Relaxed structures: Ti6In2O

Films of Ti6In2O with (111) faces were cut to different thicknesses. Each has the bulk's composition, and bare surfaces. Indices refer to the conventional cell of the ordered crystal (Fm-3m). The in-plane lattice was held at the bulk's, and all atoms relaxed.

Ti6In2O (Fm-3m), relaxed in r2SCAN+rVV10:
{"group": "Fm-3m", "cell": {"a": 8.304}, "sites": [["In", "8c", 0.25, 0.25, 0.25], ["O", "4a", 0, 0, 0], ["Ti", "24e", 0, 0, 0.26]]}

The (111) surface of Ti6In2O (Fm-3m), 4.8 Å film, relaxed in r2SCAN:
9
Lattice="5.8904 0 0 -2.9452 5.1013 0 0 0 15.469" pbc="T T F"
In 0 0 6.201
Ti 2.945 0.069 6.666
Ti 1.532 2.516 6.666
Ti 4.358 2.516 6.666
O 0 3.401 7.734
Ti 0 1.632 8.803
Ti -1.532 4.285 8.803
Ti 1.532 4.285 8.803
In 2.945 1.7 9.268

The (111) surface of Ti6In2O (Fm-3m), 4.8 Å film, relaxed in PBEsol:
9
Lattice="5.8388 0 0 -2.9194 5.0566 0 0 0 15.469" pbc="T T F"
In 0 0 6.231
Ti 2.919 0.054 6.668
Ti 1.506 2.501 6.668
Ti 4.333 2.501 6.668
O 0 3.371 7.734
Ti 0 1.632 8.801
Ti -1.506 4.241 8.801
Ti 1.506 4.241 8.801
In 2.919 1.686 9.238

The (111) surface of Ti6In2O (Fm-3m), 4.8 Å film, relaxed in r2SCAN+rVV10:
9
Lattice="5.8721 0 0 -2.9361 5.0854 0 0 0 15.469" pbc="T T F"
In 0 0 6.205
Ti 2.936 0.067 6.664
Ti 1.526 2.509 6.664
Ti 4.346 2.509 6.664
O 0 3.39 7.734
Ti 0 1.628 8.805
Ti -1.526 4.271 8.805
Ti 1.526 4.271 8.805
In 2.936 1.695 9.264

The (111) surface of Ti6In2O (Fm-3m), 9.5 Å film, relaxed in r2SCAN:
18
Lattice="5.8904 0 0 -2.9452 5.1013 0 0 0 20.2364" pbc="T T F"
In 0 0 6.169
Ti 2.945 0.011 6.603
Ti 1.482 2.545 6.603
Ti 4.408 2.545 6.603
O 0 3.401 7.775
Ti 0 1.602 8.909
Ti -1.558 4.3 8.909
Ti 1.558 4.3 8.909
In 2.945 1.7 8.969
Ti 1.387 0.801 11.327
Ti 4.503 0.801 11.327
In 0 3.401 11.268
Ti 2.945 3.499 11.327
O 2.945 1.7 12.462
Ti -1.463 2.556 13.633
Ti 1.463 2.556 13.633
Ti 0 5.09 13.633
In 0 0 14.068

The (111) surface of Ti6In2O (Fm-3m), 9.5 Å film, relaxed in PBEsol:
18
Lattice="5.8388 0 0 -2.9194 5.0566 0 0 0 20.2364" pbc="T T F"
In 0 0 6.194
Ti 2.919 0.021 6.64
Ti 1.478 2.518 6.64
Ti 4.361 2.518 6.64
O 0 3.371 7.778
Ti 0 1.597 8.918
Ti -1.537 4.258 8.918
Ti 1.537 4.258 8.918
In 2.919 1.686 8.984
Ti 1.383 0.798 11.319
Ti 4.456 0.798 11.319
In 0 3.371 11.253
Ti 2.919 3.46 11.319
O 2.919 1.686 12.458
Ti -1.441 2.539 13.596
Ti 1.441 2.539 13.596
Ti 0 5.035 13.596
In 0 0 14.043

The (111) surface of Ti6In2O (Fm-3m), 9.5 Å film, relaxed in r2SCAN+rVV10:
18
Lattice="5.8721 0 0 -2.9361 5.0854 0 0 0 20.2364" pbc="T T F"
In 0 0 6.18
Ti 2.936 0.013 6.608
Ti 1.48 2.536 6.608
Ti 4.393 2.536 6.608
O 0 3.39 7.778
Ti 0 1.598 8.914
Ti -1.552 4.287 8.914
Ti 1.552 4.287 8.914
In 2.936 1.695 8.972
Ti 1.384 0.799 11.323
Ti 4.489 0.799 11.323
In 0 3.39 11.265
Ti 2.936 3.488 11.323
O 2.936 1.695 12.458
Ti -1.457 2.549 13.629
Ti 1.457 2.549 13.629
Ti 0 5.072 13.629
In 0 0 14.057

The (111) surface of Ti6In2O (Fm-3m), 14.3 Å film, relaxed in r2SCAN:
27
Lattice="5.8904 0 0 -2.9452 5.1013 0 0 0 25.0038" pbc="T T F"
In 0 0 6.165
Ti -1.472 2.551 6.561
Ti 1.472 2.551 6.561
Ti 0 5.1 6.561
O 0 3.401 7.761
Ti 0 1.604 8.912
In 2.945 1.7 8.914
Ti -1.556 4.299 8.912
Ti 1.556 4.299 8.912
Ti 1.412 0.815 11.267
Ti 4.479 0.815 11.267
In 0 3.401 11.276
Ti 2.945 3.471 11.267
O 2.945 1.7 12.502
In 0 0 13.728
Ti -1.412 2.586 13.737
Ti 1.412 2.586 13.737
Ti 0 5.031 13.737
In 2.945 1.7 16.09
Ti 0 1.797 16.092
Ti -1.389 4.203 16.092
Ti 1.389 4.203 16.092
O 0 0 17.243
Ti 1.472 0.85 18.443
Ti 4.419 0.85 18.443
Ti 2.945 3.402 18.443
In 0 3.401 18.838

The (111) surface of Ti6In2O (Fm-3m), 14.3 Å film, relaxed in PBEsol:
27
Lattice="5.8388 0 0 -2.9194 5.0566 0 0 0 25.0038" pbc="T T F"
In 0 0 6.216
Ti 2.919 0.011 6.622
Ti 1.469 2.523 6.622
Ti 4.37 2.523 6.622
O 0 3.371 7.783
Ti 0 1.603 8.939
Ti -1.532 4.255 8.939
Ti 1.532 4.255 8.939
In 2.919 1.686 8.952
Ti 1.404 0.811 11.283
Ti 4.434 0.811 11.283
In 0 3.371 11.284
Ti 2.919 3.435 11.283
O 2.919 1.686 12.502
In 0 0 13.719
Ti -1.404 2.56 13.721
Ti 1.404 2.56 13.721
Ti 0 4.993 13.721
In 2.919 1.686 16.052
Ti 0 1.768 16.065
Ti -1.388 4.172 16.065
Ti 1.388 4.172 16.065
O 0 0 17.221
Ti 1.469 0.848 18.382
Ti 4.37 0.848 18.382
Ti 2.919 3.36 18.382
In 0 3.371 18.787

The (111) surface of Ti6In2O (Fm-3m), 14.3 Å film, relaxed in r2SCAN+rVV10:
27
Lattice="5.8721 0 0 -2.9361 5.0854 0 0 0 25.0038" pbc="T T F"
In 0 0 6.185
Ti 2.936 0.001 6.572
Ti 1.469 2.542 6.572
Ti 4.403 2.542 6.572
O 0 3.39 7.771
Ti 0 1.6 8.922
In 2.936 1.695 8.924
Ti -1.55 4.285 8.922
Ti 1.55 4.285 8.922
Ti 1.408 0.813 11.271
Ti 4.464 0.813 11.271
In 0 3.39 11.279
Ti 2.936 3.46 11.271
O 2.936 1.695 12.502
In 0 0 13.725
Ti -1.408 2.577 13.733
Ti 1.408 2.577 13.733
Ti 0 5.016 13.733
In 2.936 1.695 16.079
Ti 0 1.79 16.082
Ti -1.386 4.19 16.082
Ti 1.386 4.19 16.082
O 0 0 17.233
Ti 1.469 0.848 18.432
Ti 4.403 0.848 18.432
Ti 2.936 3.389 18.432
In 0 3.39 18.819

The (111) surface of Ti6In2O (Fm-3m), 19.1 Å film, relaxed in r2SCAN:
36
Lattice="5.8904 0 0 -2.9452 5.1013 0 0 0 29.7712" pbc="T T F"
In 0 0 6.148
Ti -1.469 2.553 6.53
Ti 1.469 2.553 6.53
Ti 0 5.097 6.53
O 0 3.401 7.741
Ti 0 1.604 8.894
In 2.945 1.7 8.884
Ti -1.556 4.299 8.894
Ti 1.556 4.299 8.894
Ti 1.416 0.817 11.24
Ti 4.475 0.817 11.24
Ti 2.945 3.466 11.24
In 0 3.401 11.26
O 2.945 1.7 12.49
In 0 0 13.69
Ti -1.41 2.587 13.726
Ti 1.41 2.587 13.726
Ti 0 5.029 13.726
Ti 0 1.773 16.045
Ti -1.41 4.215 16.045
Ti 1.41 4.215 16.045
In 2.945 1.7 16.081
O 0 0 17.282
Ti 1.529 0.883 18.531
Ti 4.361 0.883 18.531
Ti 2.945 3.335 18.531
In 0 3.401 18.511
In 0 0 20.887
Ti 2.945 0.097 20.877
Ti 1.556 2.502 20.877
Ti 4.334 2.502 20.877
O 0 3.401 22.031
Ti 0 1.705 23.241
Ti -1.469 4.249 23.241
Ti 1.469 4.249 23.241
In 2.945 1.7 23.623

The (111) surface of Ti6In2O (Fm-3m), 19.1 Å film, relaxed in PBEsol:
36
Lattice="5.8388 0 0 -2.9194 5.0566 0 0 0 29.7712" pbc="T T F"
In 0 0 6.226
Ti 2.919 0.007 6.614
Ti 1.466 2.525 6.614
Ti 4.373 2.525 6.614
O 0 3.371 7.782
Ti 0 1.605 8.944
In 2.919 1.686 8.942
Ti -1.529 4.254 8.944
Ti 1.529 4.254 8.944
Ti 1.409 0.814 11.277
Ti 4.43 0.814 11.277
In 0 3.371 11.294
Ti 2.919 3.429 11.277
O 2.919 1.686 12.507
In 0 0 13.699
Ti -1.407 2.559 13.731
Ti 1.407 2.559 13.731
Ti 0 4.995 13.731
Ti 0 1.747 16.04
Ti -1.407 4.183 16.04
Ti 1.407 4.183 16.04
In 2.919 1.686 16.072
O 0 0 17.264
Ti 1.51 0.872 18.495
Ti 4.329 0.872 18.495
Ti 2.919 3.313 18.495
In 0 3.371 18.477
In 0 0 20.829
Ti 2.919 0.08 20.827
Ti 1.529 2.488 20.827
Ti 4.31 2.488 20.827
O 0 3.371 21.989
Ti 0 1.678 23.157
Ti -1.466 4.217 23.157
Ti 1.466 4.217 23.157
In 2.919 1.686 23.545

The (111) surface of Ti6In2O (Fm-3m), 19.1 Å film, relaxed in r2SCAN+rVV10:
36
Lattice="5.8721 0 0 -2.9361 5.0854 0 0 0 29.7712" pbc="T T F"
In 0 0 6.177
Ti -1.466 2.544 6.548
Ti 1.466 2.544 6.548
Ti 0 5.083 6.548
O 0 3.39 7.756
Ti 0 1.6 8.912
In 2.936 1.695 8.9
Ti -1.55 4.285 8.912
Ti 1.55 4.285 8.912
Ti 1.412 0.815 11.251
Ti 4.46 0.815 11.251
In 0 3.39 11.271
Ti 2.936 3.455 11.251
O 2.936 1.695 12.496
In 0 0 13.693
Ti -1.406 2.578 13.729
Ti 1.406 2.578 13.729
Ti 0 5.014 13.729
Ti 0 1.766 16.042
Ti -1.406 4.202 16.042
Ti 1.406 4.202 16.042
In 2.936 1.695 16.078
O 0 0 17.275
Ti 1.524 0.88 18.52
Ti 4.348 0.88 18.52
Ti 2.936 3.325 18.52
In 0 3.39 18.501
In 0 0 20.871
Ti 2.936 0.095 20.859
Ti 1.55 2.495 20.859
Ti 4.322 2.495 20.859
O 0 3.39 22.015
Ti 0 1.698 23.224
Ti -1.466 4.237 23.224
Ti 1.466 4.237 23.224
In 2.936 1.695 23.594
